Relaxed structures: InGa5AlSb7

One point defect at a time was put into InGa5AlSb7: Sb vacancy (site 5 of 7); Al interstitial; Ga interstitial. The perfect cell has 42 atoms. Its lattice was held, and the atoms relaxed.

InGa5AlSb7 (Cm), relaxed in r2SCAN:
{"group": "Cm", "cell": {"a": 7.591, "b": 4.387, "c": 25.196, "beta": 95.81}, "sites": [["Al", "2a", 0.0733, 0.5, 0.72], ["Ga", "2a", 0.0004, 0, 0.0014], ["Ga", "2a", 0.141, 0, 0.4228], ["Ga", "2a", 0.214, 0.5, 0.1419], ["Ga", "2a", 0.2869, 0, 0.8609], ["Ga", "2a", 0.4274, 0, 0.2823], ["In", "2a", 0.3566, 0.5, 0.5699], ["Sb", "2a", 0.0379, 0.5, 0.6139], ["Sb", "2a", 0.1056, 0, 0.3169], ["Sb", "2a", 0.1786, 0.5, 0.036], ["Sb", "2a", 0.2515, 0, 0.7548], ["Sb", "2a", 0.3191, 0.5, 0.4573], ["Sb", "2a", 0.3921, 0, 0.1764], ["Sb", "2a", 0.4651, 0.5, 0.8956]]}

A neutral Sb vacancy (site 5 of 7) in InGa5AlSb7 (Cm), 42-atom cell, relaxed in r2SCAN:
41
Lattice="-0.003 7.596 0.0014 -6.5768 3.8006 -0.0014 0.0092 -2.5273 25.0661" pbc="T T T"
Ga -2.193 3.795 0.001
Ga -4.387 7.586 0.001
Ga -0.004 7.593 0.003
Sb -0.002 -0.001 2.686
Sb -2.192 3.798 2.685
Sb -4.387 7.583 2.684
Ga -2.205 1.268 3.559
Ga -4.385 5.049 3.586
Ga -6.566 8.866 3.558
Sb -2.169 1.24 6.252
Sb -0.025 5.036 6.253
Sb -4.385 5.08 6.295
Al -4.384 2.509 6.962
Al -0.016 2.525 7.219
Al -2.178 6.324 7.219
Sb -0.091 2.578 9.866
Sb -2.096 6.381 9.866
In -5.998 3.628 10.614
In -2.755 3.632 10.619
In -4.383 8.123 10.554
Sb -6.543 3.793 13.486
Sb -2.216 3.792 13.49
Sb -4.381 7.61 13.457
Ga -2.2 1.266 14.356
Ga -4.38 5.064 14.392
Ga -6.558 8.865 14.357
Sb -2.174 1.254 17.049
Sb -4.38 5.076 17.07
Sb -0.008 5.052 17.051
Ga -4.378 2.527 17.912
Ga 0.003 2.529 17.946
Ga -2.186 6.328 17.946
Sb -4.378 2.528 20.606
Sb 0.004 2.529 20.628
Sb -2.186 6.328 20.628
Ga -6.567 3.797 21.498
Ga -2.189 3.795 21.5
Ga -4.38 7.596 21.505
Sb 0.008 -0.002 24.183
Sb -2.187 3.797 24.183
Sb -4.379 7.594 24.191

A neutral Sb vacancy (site 5 of 7) in InGa5AlSb7 (Cm), 42-atom cell, relaxed in PBEsol (doubtful: it relaxed to a cell whose proportions differ from the given one's by over 8%):
41
Lattice="0.0004 7.5687 -0.0005 -6.5549 3.784 0.0005 -0.0032 -2.5247 24.9567" pbc="T T T"
Ga -0.009 0.003 0.049
Ga -2.178 3.787 0.049
Ga -4.371 7.561 0.049
Sb -0.02 0.01 2.727
Sb -2.169 3.794 2.727
Sb -4.372 7.548 2.727
Ga -2.22 1.28 3.629
Ga -4.372 5.009 3.629
Ga -6.524 8.848 3.628
Sb -2.214 1.273 6.315
Sb -4.373 5.016 6.315
Sb -6.532 8.841 6.313
Al -0.004 2.52 7.184
Al -2.186 6.305 7.184
Al -4.374 2.519 7.338
Sb -0.007 2.524 9.833
Sb -2.176 6.311 9.833
In -6.023 3.487 10.401
In -2.713 3.49 10.404
In -4.37 8.164 10.393
Sb -6.528 3.77 13.313
Sb -2.211 3.77 13.315
Sb -4.369 7.598 13.309
Ga -2.19 1.264 14.231
Ga -4.37 5.041 14.232
Ga -6.548 8.833 14.231
Sb -2.171 1.251 16.924
Sb -0.015 5.036 16.924
Sb -4.371 5.058 16.924
Ga -4.371 2.52 17.806
Ga -6.554 6.306 17.843
Ga -2.188 6.306 17.843
Sb -4.372 2.52 20.498
Sb -6.555 6.306 20.523
Sb -2.189 6.306 20.523
Ga -6.554 3.781 21.416
Ga -2.191 3.781 21.416
Ga -4.372 7.571 21.431
Sb -6.556 3.781 24.095
Sb -2.191 3.781 24.095
Sb -4.374 7.566 24.115

A neutral Al interstitial in InGa5AlSb7 (Cm), 42-atom cell, relaxed in r2SCAN:
43
Lattice="-0.003 7.596 0.0014 -6.5768 3.8006 -0.0014 0.0092 -2.5273 25.0661" pbc="T T T"
Sb -0.056 -0.028 2.598
Sb -2.248 3.769 2.598
Sb -4.438 7.57 2.597
Ga -2.246 1.237 3.429
Ga -4.44 5.036 3.424
Ga -0.056 5.032 3.425
Sb -2.245 1.234 6.089
Sb -4.437 5.034 6.086
Sb -0.054 5.028 6.087
Al -4.439 2.5 6.933
Al -0.052 2.495 6.94
Al -2.244 6.297 6.933
Sb -4.441 2.495 9.595
Sb -0.053 2.482 9.604
Sb -2.243 6.29 9.592
In -0.055 -0.05 10.691
In -2.245 3.757 10.668
In -4.436 7.556 10.666
Sb -0.021 -0.031 13.521
Sb -2.225 3.794 13.496
Sb -4.405 7.57 13.494
Ga -2.224 1.316 14.408
Al -4.44 5.023 14.449
Ga -6.548 8.794 14.42
Ga -2.198 6.341 15.402
Sb -2.249 1.269 17.145
Sb -4.456 5.026 17.163
Sb -0.033 5.025 17.15
Ga -4.442 2.501 18.04
Ga -0.053 2.496 18.035
Ga -2.251 6.304 18.162
Sb -4.436 2.516 20.685
Sb -0.054 2.517 20.68
Sb -2.243 6.315 20.782
Ga -0.033 -0.006 21.552
Ga -2.244 3.761 21.551
Ga -4.455 7.589 21.55
Sb -0.043 -0.014 24.19
Sb -2.241 3.774 24.189
Sb -4.44 7.581 24.189
Ga -2.24 1.243 25.019
Ga -4.43 5.047 25.019
Ga -0.052 5.046 25.021

A neutral Al interstitial in InGa5AlSb7 (Cm), 42-atom cell, relaxed in PBEsol (doubtful: it relaxed to a cell whose proportions differ from the given one's by over 8%):
43
Lattice="0.0004 7.5687 -0.0005 -6.5549 3.784 0.0005 -0.0032 -2.5247 24.9567" pbc="T T T"
Sb -0.058 -0.029 2.587
Sb -2.24 3.753 2.586
Sb -4.421 7.54 2.586
Ga -2.239 1.232 3.411
Ga -4.425 5.014 3.402
Ga -0.054 5.012 3.401
Sb -2.24 1.23 6.062
Sb -4.424 5.014 6.055
Sb -0.053 5.009 6.054
Al -4.427 2.489 6.904
Al -0.052 2.486 6.909
Al -2.237 6.273 6.896
Sb -2.237 6.265 9.547
Sb -4.433 2.483 9.56
Sb -0.055 2.471 9.566
In -0.063 -0.052 10.649
In -2.242 3.742 10.619
In -4.421 7.524 10.62
Sb -2.218 3.789 13.431
Sb -4.381 7.536 13.434
Sb -0.043 -0.041 13.464
Ga -2.222 1.319 14.35
Al -4.441 4.994 14.385
Ga -6.522 8.751 14.363
Ga -2.2 6.307 15.331
Sb -2.249 1.251 17.069
Sb -4.442 5.004 17.09
Sb -0.046 5.005 17.076
Ga -4.436 2.483 17.959
Ga -0.061 2.48 17.952
Ga -2.249 6.275 18.095
Sb -4.43 2.499 20.596
Sb -0.063 2.502 20.589
Sb -2.242 6.285 20.71
Ga -0.038 -0.01 21.456
Ga -2.246 3.736 21.455
Ga -4.451 7.554 21.455
Sb -0.052 -0.021 24.085
Sb -2.243 3.752 24.085
Sb -4.435 7.546 24.085
Ga -2.244 1.229 24.906
Ga -4.424 5.02 24.907
Ga -0.062 5.021 24.907
